Relaxed structures: Ca6TaO8

The amount of Sb in Ca6TaO8 was varied, by putting it in place of one Ca atom in cells of 30 and 15 atoms. In each cell the atoms and the lattice relaxed.

Ca6TaO8 (Fm-3m), relaxed in PBEsol:
{"group": "Fm-3m", "cell": {"a": 9.427}, "sites": [["Ca", "24d", 0, 0.25, 0.25], ["O", "8c", 0.25, 0.25, 0.25], ["O", "24e", 0, 0, 0.2169], ["Ta", "4a", 0, 0, 0]]}

Ca6TaO8 (Fm-3m), relaxed in HSE06:
{"group": "Fm-3m", "cell": {"a": 9.489}, "sites": [["Ca", "24d", 0, 0.25, 0.25], ["O", "8c", 0.25, 0.25, 0.25], ["O", "24e", 0, 0, 0.2155], ["Ta", "4a", 0, 0, 0]]}

Sb substituting for Ca in Ca6TaO8 (Fm-3m), 16.7% Sb, relaxed in r2SCAN:
15
Lattice="-0.094 5.6549 4.9801 4.6312 0.1419 4.7773 4.4662 5.2679 0.2779" pbc="T T T"
O 4.336 4.915 2.159
O 2.277 2.675 2.681
Ca 6.57 5.396 2.828
Sb 4.601 8.017 3.057
Ta 4.576 0.187 4.734
O 4.521 2.135 4.821
O 7.084 5.083 5.009
O 1.87 5.733 5.003
O 4.602 8.85 4.996
Ca 2.666 3.518 5.133
Ca 6.627 5.399 7.206
Ca 4.432 8.282 7.389
O 6.62 8.631 7.588
O 4.431 6.035 7.756
Ca 6.72 8.35 9.825

Sb substituting for Ca in Ca6TaO8 (Fm-3m), 16.7% Sb, relaxed in PBEsol:
15
Lattice="-0.1014 5.574 4.9278 4.5976 0.1142 4.7487 4.4341 5.2108 0.2469" pbc="T T T"
O 4.313 4.857 2.147
O 2.271 2.614 2.627
Ca 6.538 5.345 2.786
Sb 4.512 7.944 2.924
Ta 4.547 0.148 4.724
O 4.494 2.112 4.826
O 4.547 8.72 4.94
Ca 2.575 3.424 5.037
O 7.02 5.015 4.96
O 1.866 5.641 4.952
Ca 6.578 5.319 7.144
Ca 4.403 8.167 7.331
O 6.597 8.482 7.487
O 4.397 5.938 7.697
Ca 6.693 8.208 9.736

Sb substituting for Ca in Ca6TaO8 (Fm-3m), 16.7% Sb, relaxed in HSE06:
15
Lattice="-0.0902 5.6625 4.989 4.6309 0.1424 4.789 4.4676 5.279 0.2772" pbc="T T T"
O 4.335 4.929 2.151
O 2.271 2.681 2.689
Ca 6.569 5.403 2.84
Sb 4.616 8.035 3.071
Ta 4.578 0.188 4.743
O 4.519 2.131 4.839
O 7.092 5.092 5.016
O 1.869 5.739 5.011
O 4.607 8.868 4.999
Ca 2.672 3.528 5.162
Ca 6.627 5.394 7.209
Ca 4.432 8.298 7.404
O 6.616 8.655 7.606
O 4.441 6.05 7.778
Ca 6.722 8.359 9.829
